Relaxed structures: YNb2Ru3

Films of YNb2Ru3 with (110) faces were cut to different thicknesses. Each has the bulk's composition, and bare surfaces. Indices refer to the conventional cell of the ordered crystal (P4/mmm). The in-plane lattice was held at the bulk's, and all atoms relaxed.

The (110) surface of YNb2Ru3 (P4/mmm), 4.4 Å film, relaxed in r2SCAN:
12
Lattice="10.3568 0 0 0 4.4731 0 0 0 15.2225" pbc="T T F"
Y 0 2.237 6.301
Nb 3.525 2.237 6.535
Nb 6.831 2.237 6.535
Ru 2.126 0 6.677
Ru 5.178 0 6.697
Ru 8.231 0 6.677
Ru 2.126 2.237 8.546
Ru 5.178 2.237 8.525
Ru 8.231 2.237 8.546
Nb 3.525 0 8.688
Nb 6.831 0 8.688
Y 0 0 8.921

The (110) surface of YNb2Ru3 (P4/mmm), 4.4 Å film, relaxed in PBEsol:
12
Lattice="10.164 0 0 0 4.4452 0 0 0 15.2225" pbc="T T F"
Y 0 2.223 6.303
Nb 3.448 2.223 6.538
Nb 6.717 2.223 6.538
Ru 2.046 0 6.681
Ru 5.082 0 6.702
Ru 8.118 0 6.681
Ru 2.046 2.223 8.542
Ru 5.082 2.223 8.521
Ru 8.118 2.223 8.542
Nb 3.448 0 8.685
Nb 6.717 0 8.685
Y 0 0 8.919

The (110) surface of YNb2Ru3 (P4/mmm), 6.7 Å film, relaxed in r2SCAN:
18
Lattice="10.3568 0 0 0 4.4731 0 0 0 17.4451" pbc="T T F"
Y 0 2.237 6.054
Nb 3.515 2.237 6.514
Nb 6.842 2.237 6.514
Ru 2.121 0 6.615
Ru 8.236 0 6.615
Ru 5.178 0 6.698
Y 0 0 8.723
Nb 3.515 0 8.723
Nb 6.842 0 8.723
Ru 2.079 2.237 8.723
Ru 5.178 2.237 8.723
Ru 8.278 2.237 8.723
Ru 5.178 0 10.747
Ru 2.121 0 10.83
Ru 8.236 0 10.83
Nb 3.515 2.237 10.931
Nb 6.842 2.237 10.931
Y 0 2.237 11.391

The (110) surface of YNb2Ru3 (P4/mmm), 6.7 Å film, relaxed in PBEsol:
18
Lattice="10.164 0 0 0 4.4452 0 0 0 17.4451" pbc="T T F"
Y 0 2.223 6.084
Nb 3.446 2.223 6.528
Nb 6.718 2.223 6.528
Ru 2.051 0 6.621
Ru 8.113 0 6.621
Ru 5.082 0 6.701
Y 0 0 8.723
Nb 3.436 0 8.723
Nb 6.728 0 8.723
Ru 1.997 2.223 8.723
Ru 5.082 2.223 8.723
Ru 8.167 2.223 8.723
Ru 5.082 0 10.744
Ru 2.051 0 10.824
Ru 8.113 0 10.824
Nb 3.446 2.223 10.917
Nb 6.718 2.223 10.917
Y 0 2.223 11.361

The (110) surface of YNb2Ru3 (P4/mmm), 8.9 Å film, relaxed in r2SCAN:
24
Lattice="10.3568 0 0 0 4.4731 0 0 0 19.6676" pbc="T T F"
Y 0 2.237 6.011
Nb 3.532 2.237 6.479
Nb 6.825 2.237 6.479
Ru 2.144 0 6.611
Ru 8.213 0 6.611
Ru 5.178 0 6.725
Y 0 0 8.585
Nb 3.502 0 8.69
Nb 6.855 0 8.69
Ru 2.066 2.237 8.695
Ru 5.178 2.237 8.715
Ru 8.29 2.237 8.695
Ru 2.066 0 10.973
Ru 5.178 0 10.952
Ru 8.29 0 10.973
Nb 3.502 2.237 10.977
Nb 6.855 2.237 10.977
Y 0 2.237 11.082
Ru 5.178 2.237 12.943
Ru 2.144 2.237 13.057
Ru 8.213 2.237 13.057
Nb 3.532 0 13.189
Nb 6.825 0 13.189
Y 0 0 13.657

The (110) surface of YNb2Ru3 (P4/mmm), 8.9 Å film, relaxed in PBEsol:
24
Lattice="10.164 0 0 0 4.4452 0 0 0 19.6676" pbc="T T F"
Y 0 2.223 6.044
Nb 3.464 2.223 6.503
Nb 6.7 2.223 6.503
Ru 2.073 0 6.624
Ru 8.091 0 6.624
Ru 5.082 0 6.733
Y 0 0 8.599
Nb 3.425 0 8.702
Nb 6.739 0 8.702
Ru 1.992 2.223 8.698
Ru 5.082 2.223 8.718
Ru 8.173 2.223 8.698
Ru 5.082 0 10.949
Ru 1.992 0 10.97
Ru 8.173 0 10.97
Nb 3.425 2.223 10.966
Nb 6.739 2.223 10.966
Y 0 2.223 11.069
Ru 5.082 2.223 12.934
Ru 2.073 2.223 13.044
Ru 8.091 2.223 13.044
Nb 3.464 0 13.164
Nb 6.7 0 13.164
Y 0 0 13.623
